Ag2Cu2Al (P3m1)

The starting structure is that of Ag (P6_3/mmc), with 1/5 of the Ag replaced by Al and 2/5 of the Ag replaced by Cu in one ordered arrangement.

The geometry is from r2SCAN (our DFT code, 500 eV cutoff) under symmetry constraints. Values from PBEsol (our DFT code), the machine-learned potential PET-MAD-S 1.6 and the hybrid HISS (our DFT code) follow a separate relaxation.

Computing times, on virtual CPUs of a shared AMD EPYC server
Method | k-points | One run
r2SCAN (our DFT code) | 13×13×2 | 91 s on 1 CPU
r2SCAN (VASP) | 13×13×2 | not given
PBEsol (our DFT code) | 13×13×2 | 55 s on 1 CPU
r2SCAN+D3(BJ) (GPAW) | 13×13×2 | not given
MS-B86bl (VASP) | 13×13×2 | not given
HISS (our DFT code) | 12×12×2 | 75 s on 8 CPUs
HSE06 (our DFT code) | 12×12×2 | 92 s on 8 CPUs
PET-MAD-S 1.6 | n/a | under 1 s on 1 CPU
One run is the wall time to compute the 10-atom cell from scratch, at fixed geometry with those k-points, plus any analysis of its bands, orbitals and charges, which differs between methods.

HISS tends to make a metal's bands too wide and its moments too large, so a GGA is often nearer to measurement. HISS is a doubly range-separated hybrid on PBE, with exact exchange only at middle range. The density of states is a broadened average over interpolated bands, and can be 20% or more from the value at the Fermi level itself.

The crystal is trigonal (P3m1). Its primitive cell in fractional coordinates:
a, b, c = 2.799, 2.799, 21.616 Å; α, β, γ = 90°, 90°, 120°
Al 0 0 0.8454
Al 0.6667 0.3333 0.1434
Cu 0.6667 0.3333 0.9354
Cu 0.6667 0.3333 0.7554
Cu 0.6667 0.3333 0.5522
Cu 0 0 0.4646
Ag 0 0 0.6536
Ag 0.6667 0.3333 0.3633
Ag 0 0 0.2491
Ag 0 0 0.0376

At 0 K, PBEsol finds no imaginary vibration at the zone centre. In r2SCAN it is unstable against its elements.

Method | Formation energy (eV/atom) | Bulk modulus (GPa) | Density of states within 0.4 eV of E_F (states/eV per atom) | Shear modulus (GPa)
r2SCAN | 0.045 | n/a | 0.28 | n/a
PBEsol | 0.025 | 127 | 0.29 | 47
PET-MAD-S 1.6 | 0.044 | 107 | n/a | 42
HISS | n/a | n/a | 0.21 | n/a